Relaxed structures: BaSrTi2O6

In BaSrTi2O6, every Sr atom was replaced by Ca or Pb. Each began in the structure of BaSrTi2O6, and the atoms and the lattice relaxed within its symmetry.

BaCaTi2O6 (P4mm), relaxed in PBEsol (VASP):
{"group": "P4mm", "cell": {"a": 3.907, "c": 7.916}, "sites": [["Ba", "1b", 0.5, 0.5, 0.7077], ["Ca", "1b", 0.5, 0.5, 0.1992], ["O", "1a", 0, 0, 0.2164], ["O", "1a", 0, 0, 0.7251], ["O", "2c", 0, 0.5, 0.457], ["O", "2c", 0, 0.5, 0.9846], ["Ti", "1a", 0, 0, 0.445], ["Ti", "1a", 0, 0, 0.9634]]}

BaPbTi2O6 (P4mm), relaxed in PBEsol (VASP):
{"group": "P4mm", "cell": {"a": 3.939, "c": 8.048}, "sites": [["Ba", "1b", 0.5, 0.5, 0.7065], ["O", "1a", 0, 0, 0.2188], ["O", "1a", 0, 0, 0.7269], ["O", "2c", 0, 0.5, 0.4665], ["O", "2c", 0, 0.5, 0.9754], ["Pb", "1b", 0.5, 0.5, 0.2009], ["Ti", "1a", 0, 0, 0.4462], ["Ti", "1a", 0, 0, 0.9569]]}

BaCaTi2O6 (P4mm), held on the lattice of BaSrTi2O6, relaxed in PBEsol (VASP):
{"group": "P4mm", "cell": {"a": 3.933, "c": 7.953}, "sites": [["Ba", "1b", 0.5, 0.5, 0.7064], ["Ca", "1b", 0.5, 0.5, 0.1961], ["O", "1a", 0, 0, 0.217], ["O", "1a", 0, 0, 0.7273], ["O", "2c", 0, 0.5, 0.4579], ["O", "2c", 0, 0.5, 0.9854], ["Ti", "1a", 0, 0, 0.4437], ["Ti", "1a", 0, 0, 0.9629]]}
